Relaxed structures: FeNiCdPb

In FeNiCdPb, every Ni atom was replaced by Mn, Co, Ir or Pt. Each began in the structure of FeNiCdPb, and the atoms and the lattice relaxed within its symmetry.

FePtCdPb (P4mm), held on the lattice of FeNiCdPb, spin-polarized, relaxed in PBEsol (VASP):
{"group": "P4mm", "cell": {"a": 3.174, "c": 6.489}, "sites": [["Cd", "1b", 0.5, 0.5, 0.7415], ["Fe", "1a", 0, 0, 0.5122], ["Pb", "1b", 0.5, 0.5, 0.2591], ["Pt", "1a", 0, 0, 0.9873]]}
